Crystal record: HfZrNb2O8 (Pmm2)

HfZrNb2O8 was derived from HfZrTi2O8 (Pmm2; itself made from ZrO2 by substitution) by replacing Ti by Nb.

Method
Structure relaxed by PBEsol in the program VASP.

Computing times, on virtual CPUs of a shared server
Method | k-points | One run
PBEsol (VASP) | 9×9×3 | 5.9 min on 1 CPU
r2SCAN (VASP) | 9×9×3 | 4.4 min on 4 CPUs
One run is the wall time to compute the 12-atom cell from scratch, at fixed geometry with those k-points, plus any analysis of its bands, orbitals and charges, which differs between methods.

A machine-learned potential finds that this structure, once disturbed, distorts and gains at least 45 meV per atom. The density of states is a broadened average over interpolated bands, and can be 20% or more from the value at the Fermi level itself. The orbitals' densities at the program's own Fermi level add up to more than the PBEsol density of states. Two such values in three are over 10% too low, and some by half.

Structure
{"space_group": "Pmm2 (No. 25)", "abc_angstrom": [3.547, 3.547, 10.124], "angles": [90, 90, 90], "sites": [["O", "1c", 0.5, 0, 0.8574], ["O", "1c", 0.5, 0, 0.6002], ["O", "1b", 0, 0.5, 0.6466], ["O", "1b", 0, 0.5, 0.9033], ["O", "1c", 0.5, 0, 0.3477], ["O", "1c", 0.5, 0, 0.1024], ["O", "1b", 0, 0.5, 0.1486], ["O", "1b", 0, 0.5, 0.3939], ["Nb", "1a", 0, 0, 0.0018], ["Nb", "1d", 0.5, 0.5, 0.2488], ["Zr", "1d", 0.5, 0.5, 0.7519], ["Hf", "1a", 0, 0, 0.4974]]}

Properties
Property | PBEsol
Formation energy (eV/atom) | −3.018
Volume per atom (Å³) | 10.61
Density of states within 0.4 eV of E_F (states/eV per atom) | 0.51

It has no band gap in PBEsol, and the states at the Fermi level are mainly Nb d. The machine-learned potential MACE-MPA-0 has no result, as it relaxes the parent to another structure.